Relaxed structures: TiTaRu4Al2

In TiTaRu4Al2, every Ta atom was replaced by Nb or W. Each began in the structure of TiTaRu4Al2, and the atoms and the lattice relaxed within its symmetry.

TiTaRu4Al2 (P4/mmm), relaxed in GAM (VASP):
{"group": "P4/mmm", "cell": {"a": 4.328, "c": 6.118}, "sites": [["Al", "1b", 0, 0, 0.5], ["Al", "1c", 0.5, 0.5, 0], ["Ru", "4i", 0, 0.5, 0.2524], ["Ta", "1a", 0, 0, 0], ["Ti", "1d", 0.5, 0.5, 0.5]]}

TiTaRu4Al2 (P4/mmm), relaxed in AM05 (VASP):
{"group": "P4/mmm", "cell": {"a": 4.292, "c": 6.066}, "sites": [["Al", "1b", 0, 0, 0.5], ["Al", "1c", 0.5, 0.5, 0], ["Ru", "4i", 0, 0.5, 0.2524], ["Ta", "1a", 0, 0, 0], ["Ti", "1d", 0.5, 0.5, 0.5]]}

TiTaRu4Al2 (P4/mmm), relaxed in LAK (VASP):
{"group": "P4/mmm", "cell": {"a": 4.366, "c": 6.167}, "sites": [["Al", "1b", 0, 0, 0.5], ["Al", "1c", 0.5, 0.5, 0], ["Ru", "4i", 0, 0.5, 0.2521], ["Ta", "1a", 0, 0, 0], ["Ti", "1d", 0.5, 0.5, 0.5]]}

TiTaRu4Al2 (P4/mmm), relaxed in HSE06 (our DFT code):
{"group": "P4/mmm", "cell": {"a": 4.298, "c": 6.08}, "sites": [["Al", "1b", 0, 0, 0.5], ["Al", "1c", 0.5, 0.5, 0], ["Ru", "4i", 0, 0.5, 0.2521], ["Ta", "1a", 0, 0, 0], ["Ti", "1d", 0.5, 0.5, 0.5]]}

TiTaRu4Al2 (P4/mmm), relaxed in optB88-vdW (CP2K):
{"group": "P4/mmm", "cell": {"a": 4.336, "c": 6.129}, "sites": [["Al", "1b", 0, 0, 0.5], ["Al", "1c", 0.5, 0.5, 0], ["Ru", "4i", 0, 0.5, 0.2521], ["Ta", "1a", 0, 0, 0], ["Ti", "1d", 0.5, 0.5, 0.5]]}

TiNbRu4Al2 (P4/mmm), relaxed in GAM (VASP):
{"group": "P4/mmm", "cell": {"a": 4.328, "c": 6.125}, "sites": [["Al", "1b", 0, 0, 0.5], ["Al", "1c", 0.5, 0.5, 0], ["Nb", "1a", 0, 0, 0], ["Ru", "4i", 0, 0.5, 0.2525], ["Ti", "1d", 0.5, 0.5, 0.5]]}

TiNbRu4Al2 (P4/mmm), relaxed in LAK (VASP):
{"group": "P4/mmm", "cell": {"a": 4.372, "c": 6.186}, "sites": [["Al", "1b", 0, 0, 0.5], ["Al", "1c", 0.5, 0.5, 0], ["Nb", "1a", 0, 0, 0], ["Ru", "4i", 0, 0.5, 0.2531], ["Ti", "1d", 0.5, 0.5, 0.5]]}

TiWRu4Al2 (P4/mmm), relaxed in PBEsol (our DFT code):
{"group": "P4/mmm", "cell": {"a": 4.274, "c": 6.043}, "sites": [["Al", "1b", 0, 0, 0.5], ["Al", "1c", 0.5, 0.5, 0], ["Ru", "4i", 0, 0.5, 0.2481], ["Ti", "1d", 0.5, 0.5, 0.5], ["W", "1a", 0, 0, 0]]}

TiWRu4Al2 (P4/mmm), relaxed in GAM (VASP):
{"group": "P4/mmm", "cell": {"a": 4.299, "c": 6.079}, "sites": [["Al", "1b", 0, 0, 0.5], ["Al", "1c", 0.5, 0.5, 0], ["Ru", "4i", 0, 0.5, 0.248], ["Ti", "1d", 0.5, 0.5, 0.5], ["W", "1a", 0, 0, 0]]}

TiWRu4Al2 (P4/mmm), relaxed in AM05 (VASP):
{"group": "P4/mmm", "cell": {"a": 4.269, "c": 6.036}, "sites": [["Al", "1b", 0, 0, 0.5], ["Al", "1c", 0.5, 0.5, 0], ["Ru", "4i", 0, 0.5, 0.2482], ["Ti", "1d", 0.5, 0.5, 0.5], ["W", "1a", 0, 0, 0]]}

TiWRu4Al2 (P4/mmm), relaxed in LAK (VASP):
{"group": "P4/mmm", "cell": {"a": 4.332, "c": 6.122}, "sites": [["Al", "1b", 0, 0, 0.5], ["Al", "1c", 0.5, 0.5, 0], ["Ru", "4i", 0, 0.5, 0.2466], ["Ti", "1d", 0.5, 0.5, 0.5], ["W", "1a", 0, 0, 0]]}

TiWRu4Al2 (P4/mmm), relaxed in HSE06 (our DFT code):
{"group": "P4/mmm", "cell": {"a": 4.274, "c": 6.039}, "sites": [["Al", "1b", 0, 0, 0.5], ["Al", "1c", 0.5, 0.5, 0], ["Ru", "4i", 0, 0.5, 0.2475], ["Ti", "1d", 0.5, 0.5, 0.5], ["W", "1a", 0, 0, 0]]}

TiWRu4Al2 (P4/mmm), relaxed in optB88-vdW (CP2K):
{"group": "P4/mmm", "cell": {"a": 4.314, "c": 6.099}, "sites": [["Al", "1b", 0, 0, 0.5], ["Al", "1c", 0.5, 0.5, 0], ["Ru", "4i", 0, 0.5, 0.248], ["Ti", "1d", 0.5, 0.5, 0.5], ["W", "1a", 0, 0, 0]]}
